Relaxed structures: Ag3In

A uniaxial stress strained Ag3In along [111]. Positive strain is tensile. The atoms and the rest of the lattice relaxed, so that the only stress is the imposed one.

Ag3In (Pm-3m), relaxed in r2SCAN (VASP):
{"group": "Pm-3m", "cell": {"a": 4.187}, "sites": [["Ag", "3c", 0, 0.5, 0.5], ["In", "1a", 0, 0, 0]]}

Ag3In (Pm-3m), relaxed in LDA (SIESTA):
{"group": "Pm-3m", "cell": {"a": 4.099}, "sites": [["Ag", "3c", 0, 0.5, 0.5], ["In", "1a", 0, 0, 0]]}

Ag3In (Pm-3m), +1.2% uniaxial strain along [111], relaxed in r2SCAN (VASP):
{"group": "R-3m", "cell": {"a": 5.904, "c": 7.341}, "sites": [["Ag", "9e", 0, 0.5, 0], ["In", "3a", 0, 0, 0]]}

Ag3In (Pm-3m), +1.2% uniaxial strain along [111], relaxed in PBEsol (VASP):
{"group": "R-3m", "cell": {"a": 5.832, "c": 7.253}, "sites": [["Ag", "9e", 0, 0.5, 0], ["In", "3a", 0, 0, 0]]}

Ag3In (Pm-3m), +1.2% uniaxial strain along [111], relaxed in LDA (SIESTA):
{"group": "R-3m", "cell": {"a": 5.776, "c": 7.185}, "sites": [["Ag", "9e", 0, 0.5, 0], ["In", "3a", 0, 0, 0]]}

Ag3In (Pm-3m), +2.4% uniaxial strain along [111], relaxed in r2SCAN (VASP):
{"group": "R-3m", "cell": {"a": 5.885, "c": 7.428}, "sites": [["Ag", "9e", 0, 0.5, 0], ["In", "3a", 0, 0, 0]]}

Ag3In (Pm-3m), +2.4% uniaxial strain along [111], relaxed in PBEsol (VASP):
{"group": "R-3m", "cell": {"a": 5.814, "c": 7.339}, "sites": [["Ag", "9e", 0, 0.5, 0], ["In", "3a", 0, 0, 0]]}

Ag3In (Pm-3m), +2.4% uniaxial strain along [111], relaxed in LDA (SIESTA):
{"group": "R-3m", "cell": {"a": 5.759, "c": 7.27}, "sites": [["Ag", "9e", 0, 0.5, 0], ["In", "3a", 0, 0, 0]]}

Ag3In (Pm-3m), +3.6% uniaxial strain along [111], relaxed in r2SCAN (VASP):
{"group": "R-3m", "cell": {"a": 5.867, "c": 7.515}, "sites": [["Ag", "9e", 0, 0.5, 0], ["In", "3a", 0, 0, 0]]}

Ag3In (Pm-3m), +3.6% uniaxial strain along [111], relaxed in PBEsol (VASP):
{"group": "R-3m", "cell": {"a": 5.797, "c": 7.425}, "sites": [["Ag", "9e", 0, 0.5, 0], ["In", "3a", 0, 0, 0]]}

Ag3In (Pm-3m), +3.6% uniaxial strain along [111], relaxed in LDA (SIESTA):
{"group": "R-3m", "cell": {"a": 5.743, "c": 7.355}, "sites": [["Ag", "9e", 0, 0.5, 0], ["In", "3a", 0, 0, 0]]}

Ag3In (Pm-3m), +3.6% uniaxial strain along [111], other dimensions held, relaxed in r2SCAN (VASP):
{"group": "R-3m", "cell": {"a": 5.923, "c": 7.515}, "sites": [["Ag", "9e", 0, 0.5, 0], ["In", "3a", 0, 0, 0]]}

Ag3In (Pm-3m), +3.6% uniaxial strain along [111], other dimensions held, relaxed in PBEsol (VASP):
{"group": "R-3m", "cell": {"a": 5.852, "c": 7.425}, "sites": [["Ag", "9e", 0, 0.5, 0], ["In", "3a", 0, 0, 0]]}

Ag3In (Pm-3m), +3.6% uniaxial strain along [111], other dimensions held, relaxed in LDA (SIESTA):
{"group": "R-3m", "cell": {"a": 5.797, "c": 7.355}, "sites": [["Ag", "9e", 0, 0.5, 0], ["In", "3a", 0, 0, 0]]}
